Crystal record: Cd5NiO6 (P31m)

This crystal was derived from ZnO (P63mc) by replacing 83.3% of the Zn by Cd in an ordered pattern, then replacing Zn by Ni.

Our DFT code relaxed the cell in PBEsol, with our DFT code's soft PAW datasets, plane waves to 420 eV, Gaussian smearing of 0.1 eV. That geometry also served for the hybrid HSE06 (our DFT code).

Computing times, on virtual CPUs of a shared AMD EPYC server
Method | k-points | One run
PBEsol (our DFT code) | 6×6×6 | 1.8 min on 2 CPUs
r2SCAN (VASP) | 6×6×6 | not given
TASK (VASP) | 6×6×6 | not given
HSE06 (our DFT code) | 6×6×6 | 3.6 min on 16 CPUs
One run is the wall time to compute the 12-atom cell from scratch, at fixed geometry with those k-points, plus any analysis of its bands, orbitals and charges, which differs between methods.

HSE06 tends to make a metal's bands too wide and its moments too large, so a GGA is often nearer to measurement. The density of states is a broadened average over interpolated bands, and can be 20% or more from the value at the Fermi level itself. Bulk Cd5NiO6 was computed with parallel spins. At its relaxed geometry under PBEsol, the lower of two antiparallel starts ends about 30 meV per magnetic atom higher, and no other order was tried. A review of the runs doubts the spin moment per atom, band gap, density of states and formation energy from HSE06 (our DFT code), as the run may have ended in a false, metastable or unconverged electronic or spin state.

The crystal is trigonal (P31m). Its primitive cell in POSCAR format:
Cd5NiO6
1.0
0 0 -5.5783
5.3159 -3.0692 0
0 -6.1383 0
O Cd Ni
6 5 1
Direct
0.6037 0 0.6304
0.6037 0.2971 0.0362
0.6037 0.7029 0.3333
0.1135 0.3333 0.6667
0.1135 0.6667 0
0.1655 0 0.3333
0.0017 0 0.6576
0.0017 0.3243 0.009
0.0017 0.6757 0.3333
0.5073 0.3333 0.6667
0.5073 0.6667 0
0.503 0 0.3333

Formation energy (eV/atom): PBEsol gives −0.901
Spin moment per atom (μB): PBEsol gives 0.18, HSE06 gives 0.19
Volume per atom (Å³): PBEsol gives 15.17
Density of states within 0.4 eV of E_F (states/eV per atom): PBEsol gives 0.25, HSE06 gives 0.16

It has no band gap in PBEsol, and the states at the Fermi level are mainly Ni d and O p. It has none in HSE06 either. The machine-learned potential SevenNet-l3i5 disagrees on the volume per atom, giving 16.31 Å³. PBEsol+DMFT in the program w2dynamics has no result, as its Monte Carlo chains stayed in different states.

At 0 K, the machine-learned potential SevenNet-l3i5 finds no imaginary vibration at the zone centre.